Computed properties of Y2Pd5Ge2 (P4/mmm)

Y2Pd5Ge2 was modelled from Y2Pd5Si2 (P4/mmm) by replacing Si by Ge.

Structure relaxed by r2SCAN in our DFT code. Also run on that structure: the hybrid HSE06 (our DFT code). Relaxed separately: PBEsol (VASP) and the machine-learned potential MACE-MPA-0.

Computing times, on virtual CPUs of a shared AMD EPYC server
Method | k-points | One run
r2SCAN (our DFT code) | 8×8×4 | 53 s on 1 CPU
r2SCAN (VASP) | 8×8×4 | not given
PBEsol (VASP) | 8×8×4 | not given
MS-PBEl (VASP) | 8×8×4 | not given
r2SCAN+SOC (our DFT code) | 8×8×4 | 70 s on 2 CPUs
HSE06 (our DFT code) | 8×8×4 | 48 s on 8 CPUs
MACE-MPA-0 | n/a | under 1 s on 1 CPU
One run is the wall time to compute the 9-atom cell from scratch, at fixed geometry with those k-points, plus any analysis of its bands, orbitals and charges, which differs between methods.

HSE06 tends to make a metal's bands too wide and its moments too large, so a GGA is often nearer to measurement. The density of states is a broadened average over interpolated bands, and can be 20% or more from the value at the Fermi level itself.

The crystal is tetragonal (P4/mmm). Its primitive cell in extended XYZ format, in Å:
9
Lattice="4.1811 0 0 0 4.1811 0 0 0 9.109" pbc="T T T"
Ge 2.091 2.091 3.346
Ge 2.091 2.091 5.763
Y 0 0 0
Y 0 0 4.554
Pd 2.091 2.091 0
Pd 0 2.091 2.037
Pd 0 2.091 7.072
Pd 2.091 0 2.037
Pd 2.091 0 7.072

Formation energy (eV/atom): r2SCAN gives −0.888, PBEsol gives −0.876, MACE-MPA-0 gives −0.847
Volume per atom (Å³): r2SCAN gives 17.69, PBEsol gives 17.27, MACE-MPA-0 gives 18.10
Bulk modulus (GPa): MACE-MPA-0 gives 114
Density of states within 0.4 eV of E_F (states/eV per atom): r2SCAN gives 0.35, HSE06 gives 0.28, PBEsol gives 0.37

It has no band gap in r2SCAN. It has none in HSE06 either.

At 0 K, MACE-MPA-0 finds no imaginary vibration in a supercell of 36 atoms.